Crystal record: LiPbFe2F9 (C2/c)

The starting structure is that of NaPbFe2F9 (C2/c), with Na replaced by Li.

VASP relaxed the atoms and the lattice in PBE+U, with PBE PAW potentials (Li_sv, F, Fe_pv, Pb_d), a 520 eV cutoff, Gaussian smearing of 0.05 eV, U = 5.3 eV on Fe d and 4×4×3 k-points along the computed cell's own vectors. r2SCAN was run once at that geometry, with no U, from the same starting spins. The spins are collinear and spin–orbit coupling is left out, so no moment has an orbital part. An atom's moment is the part within a sphere round it, so the atoms' moments needn't add up to the cell's. In a test, such moments on V to Ni lay typically 0.2 to 0.4 μB from measured ordered moments. In a test, a search of spin orders like the one below ended with antiparallel spins for three in four known antiferromagnets, and with parallel ones for seven in eight ferromagnets.

Computing times, on virtual CPUs of a shared Intel Xeon server
Method | k-points | Work | Runs | Total CPU time
PBE+U (VASP) | 4×4×3 | 1 cell of 26 atoms, relaxed | 6 | 6.4 h
r2SCAN (VASP) | 4×4×3 | 1 cell of 26 atoms, fixed geometry | 1 | 3.7 h
A total includes any relaxation, mostly from another method's geometry, and further runs for band edges, spin states, other properties or references, whose cells and meshes can differ.

The PBE+U formation energy is against the pure elements, each relaxed by the same method but with no U on Fe. It includes the fitted corrections of Wang et al. (2021) that the Materials Project uses: −0.462 eV for each F and −2.256 eV for each Fe. In a test on known compounds, such values lay typically 0.05 eV per atom from measured enthalpies, and over 0.18 in one case of ten. It doesn't show whether the crystal is stable against other compounds.

Net spin moment of the 26-atom cell: PBE+U gives 0.00 μB, r2SCAN gives 0.00 μB
Formation energy: PBE+U gives −2.751 eV/atom
Volume: PBE+U gives 13.79 Å³ per atom

In PBE+U the state given has antiparallel spins that cancel, and a gap at the computed k-points. Its spins started with sizes of 5 μB on Fe. The crystal was first relaxed from a start with parallel spins, and two other patterns of signs were then tried at that geometry. The lower lay 50 meV per atom of Fe below the first state, so it was relaxed in its turn and is the one given. The first had parallel spins, with a net moment of 20.00 μB for this cell. An order that wasn't tried may lie lower. The relaxation kept the symmetry of the atoms and their starting spins. Any distortions of under 0.02 Å were then averaged out.

The crystal is monoclinic (C2/c). Its 26-atom cell in fractional coordinates:
a, b, c = 7.703, 7.703, 7.607 Å; α, β, γ = 90.17°, 90.17°, 127.39°
Li 0 0.5 0
Li 0.5 0 0.5
F 0.9238 0.2012 0.4559
F 0.0762 0.7988 0.5441
F 0.7988 0.0762 0.0441
F 0.2012 0.9238 0.9559
F 0.0282 0.9718 0.25
F 0.9718 0.0282 0.75
F 0.944 0.5237 0.2511
F 0.056 0.4763 0.7489
F 0.4763 0.056 0.2489
F 0.5237 0.944 0.7511
F 0.3085 0.6575 0.4691
F 0.6915 0.3425 0.5309
F 0.3425 0.6915 0.0309
F 0.6575 0.3085 0.9691
F 0.7452 0.7012 0.9864
F 0.2548 0.2988 0.0136
F 0.2988 0.2548 0.5136
F 0.7012 0.7452 0.4864
Fe 0 0 0.5
Fe 0 0 0
Fe 0 0.5 0.5
Fe 0.5 0 0
Pb 0.5705 0.4295 0.25
Pb 0.4295 0.5705 0.75

Spin moments in μB, in the same order of atoms:
PBE+U: 0.00 0.00 0.01 0.01 −0.01 −0.01 0.00 0.00 −0.08 −0.08 0.08 0.08 −0.09 −0.09 0.09 0.09 −0.09 −0.09 0.09 0.09 4.41 −4.41 −4.42 4.42 0.00 0.00
r2SCAN: 0.00 0.00 0.01 0.01 −0.01 −0.01 0.00 0.00 −0.10 −0.10 0.10 0.10 −0.11 −0.11 0.11 0.11 −0.11 −0.11 0.11 0.11 4.25 −4.25 −4.27 4.27 0.00 0.00